Relaxed structures: LiAlBr4

In LiAlBr4, every Al atom was replaced by Sc, Ga or In. Each began in the structure of LiAlBr4, and the atoms and the lattice relaxed within its symmetry.

LiAlBr4 (Cmmm), relaxed in LDA (GPAW):
{"group": "Cmmm", "cell": {"a": 8.282, "b": 9.156, "c": 3.711}, "sites": [["Al", "2a", 0, 0, 0], ["Br", "4g", 0.2056, 0.5, 0], ["Br", "4j", 0, 0.1867, 0.5], ["Li", "2c", 0, 0.5, 0.5]]}

LiScBr4 (Cmmm), unstable to distortion according to a learned potential, relaxed in LDA (GPAW):
{"group": "Cmmm", "cell": {"a": 8.582, "b": 9.225, "c": 3.824}, "sites": [["Br", "4g", 0.2009, 0.5, 0], ["Br", "4j", 0, 0.1953, 0.5], ["Li", "2c", 0, 0.5, 0.5], ["Sc", "2a", 0, 0, 0]]}

LiGaBr4 (Cmmm), relaxed in LDA (GPAW):
{"group": "Cmmm", "cell": {"a": 8.294, "b": 9.136, "c": 3.771}, "sites": [["Br", "4g", 0.2017, 0.5, 0], ["Br", "4j", 0, 0.1899, 0.5], ["Ga", "2a", 0, 0, 0], ["Li", "2c", 0, 0.5, 0.5]]}

LiInBr4 (Cmmm), relaxed in LDA (GPAW):
{"group": "Cmmm", "cell": {"a": 8.518, "b": 9.253, "c": 3.95}, "sites": [["Br", "4g", 0.1939, 0.5, 0], ["Br", "4j", 0, 0.1981, 0.5], ["In", "2a", 0, 0, 0], ["Li", "2c", 0, 0.5, 0.5]]}

LiGaBr4 (Cmmm), held on the lattice of LiAlBr4, relaxed in PBE+D3(BJ) (VASP):
{"group": "Cmmm", "cell": {"a": 8.381, "b": 9.358, "c": 3.753}, "sites": [["Br", "4g", 0.2017, 0.5, 0], ["Br", "4j", 0, 0.1899, 0.5], ["Ga", "2a", 0, 0, 0], ["Li", "2c", 0, 0.5, 0.5]]}

LiGaBr4 (Cmmm), held on the lattice of LiAlBr4, relaxed in LDA (GPAW):
{"group": "Cmmm", "cell": {"a": 8.282, "b": 9.155, "c": 3.711}, "sites": [["Br", "4g", 0.2015, 0.5, 0], ["Br", "4j", 0, 0.1907, 0.5], ["Ga", "2a", 0, 0, 0], ["Li", "2c", 0, 0.5, 0.5]]}
